Relaxed structures: GeSb2Se4

Biaxial strain was applied to a sheet of GeSb2Se4 in its plane. Positive strain is tensile. Only the atoms relaxed in the strained cells.

A sheet of GeSb2Se4, +1.2% biaxial strain in its plane, relaxed in rev-vdW-DF2 (VASP):
7
Lattice="4.0356 0 0 -2.0178 3.4949 0 0 0 23.4133" pbc="T T F"
Se 0 0 6.52
Sb 0 2.33 8.08
Se 2.018 1.165 9.984
Sb 0 0 11.865
Se 0 2.33 13.461
Ge 2.018 1.165 15.647
Se 0 0 16.913

A sheet of GeSb2Se4, +2.4% biaxial strain in its plane, relaxed in rev-vdW-DF2 (VASP):
7
Lattice="4.0835 0 0 -2.0417 3.5364 0 0 0 23.4133" pbc="T T F"
Se 0 0 6.584
Sb 0 2.358 8.122
Se 2.042 1.179 10.006
Sb 0 0 11.866
Se 0 2.358 13.439
Ge 2.042 1.179 15.603
Se 0 0 16.849

A sheet of GeSb2Se4, +4.8% biaxial strain in its plane, relaxed in rev-vdW-DF2 (VASP):
7
Lattice="4.1792 0 0 -2.0896 3.6193 0 0 0 23.4133" pbc="T T F"
Se 0 0 6.71
Sb 0 2.413 8.202
Se 2.09 1.206 10.042
Sb 0 0 11.861
Se 0 2.413 13.391
Ge 2.09 1.206 15.53
Se 0 0 16.735
